Relaxed structures: AlBN2

In AlBN2, every B atom was replaced by P or Ga. Each began in the structure of AlBN2, and the atoms and the lattice relaxed within its symmetry.

AlBN2 (P3m1), unstable to distortion according to a learned potential, relaxed in PBE+D3(BJ) (VASP):
{"group": "P3m1", "cell": {"a": 2.736, "c": 22.066}, "sites": [["Al", "1a", 0, 0, 0.0065], ["Al", "1a", 0, 0, 0.2122], ["Al", "1a", 0, 0, 0.7746], ["Al", "1b", "1/3", "2/3", 0.8974], ["B", "1a", 0, 0, 0.4628], ["B", "1b", "1/3", "2/3", 0.112], ["B", "1b", "1/3", "2/3", 0.3227], ["B", "1b", "1/3", "2/3", 0.6078], ["N", "1b", "1/3", "2/3", 0.046], ["N", "1b", "1/3", "2/3", 0.2515], ["N", "1b", "1/3", "2/3", 0.464], ["N", "1b", "1/3", "2/3", 0.8161], ["N", "1c", "2/3", "1/3", 0.1402], ["N", "1c", "2/3", "1/3", 0.3386], ["N", "1c", "2/3", "1/3", 0.6082], ["N", "1c", "2/3", "1/3", 0.9394]]}

AlPN2 (P3m1), unstable to distortion according to a learned potential, relaxed in PBE+D3(BJ) (VASP):
{"group": "P3m1", "cell": {"a": 2.875, "c": 24.73}, "sites": [["Al", "1a", 0, 0, 0.2285], ["Al", "1a", 0, 0, 0.7591], ["Al", "1a", 0, 0, 0.9608], ["Al", "1b", "1/3", "2/3", 0.8657], ["N", "1b", "1/3", "2/3", 0.2718], ["N", "1b", "1/3", "2/3", 0.5258], ["N", "1b", "1/3", "2/3", 0.7948], ["N", "1b", "1/3", "2/3", 0.997], ["N", "1c", "2/3", "1/3", 0.0835], ["N", "1c", "2/3", "1/3", 0.3602], ["N", "1c", "2/3", "1/3", 0.7023], ["N", "1c", "2/3", "1/3", 0.9048], ["P", "1a", 0, 0, 0.4924], ["P", "1b", "1/3", "2/3", 0.0639], ["P", "1b", "1/3", "2/3", 0.3365], ["P", "1b", "1/3", "2/3", 0.6528]]}

AlGaN2 (P3m1), unstable to distortion according to a learned potential, relaxed in PBE+D3(BJ) (VASP):
{"group": "P3m1", "cell": {"a": 3.055, "c": 20.307}, "sites": [["Al", "1a", 0, 0, 0.2265], ["Al", "1a", 0, 0, 0.7327], ["Al", "1a", 0, 0, 0.9762], ["Al", "1b", "1/3", "2/3", 0.8589], ["Ga", "1a", 0, 0, 0.4794], ["Ga", "1b", "1/3", "2/3", 0.1049], ["Ga", "1b", "1/3", "2/3", 0.3551], ["Ga", "1b", "1/3", "2/3", 0.6114], ["N", "1b", "1/3", "2/3", 0.0111], ["N", "1b", "1/3", "2/3", 0.2613], ["N", "1b", "1/3", "2/3", 0.5179], ["N", "1b", "1/3", "2/3", 0.7684], ["N", "1c", "2/3", "1/3", 0.1479], ["N", "1c", "2/3", "1/3", 0.3975], ["N", "1c", "2/3", "1/3", 0.6544], ["N", "1c", "2/3", "1/3", 0.8965]]}

AlPN2 (P3m1), held on the lattice of AlBN2, relaxed in PBE+D3(BJ) (VASP):
{"group": "P3m1", "cell": {"a": 2.736, "c": 22.067}, "sites": [["Al", "1a", 0, 0, 0.21], ["Al", "1a", 0, 0, 0.7501], ["Al", "1a", 0, 0, 0.9744], ["Al", "1b", "1/3", "2/3", 0.8694], ["N", "1b", "1/3", "2/3", 0.0152], ["N", "1b", "1/3", "2/3", 0.2615], ["N", "1b", "1/3", "2/3", 0.5174], ["N", "1b", "1/3", "2/3", 0.7904], ["N", "1c", "2/3", "1/3", 0.1635], ["N", "1c", "2/3", "1/3", 0.3608], ["N", "1c", "2/3", "1/3", 0.6175], ["N", "1c", "2/3", "1/3", 0.9122], ["P", "1a", 0, 0, 0.4802], ["P", "1b", "1/3", "2/3", 0.092], ["P", "1b", "1/3", "2/3", 0.331], ["P", "1b", "1/3", "2/3", 0.6542]]}
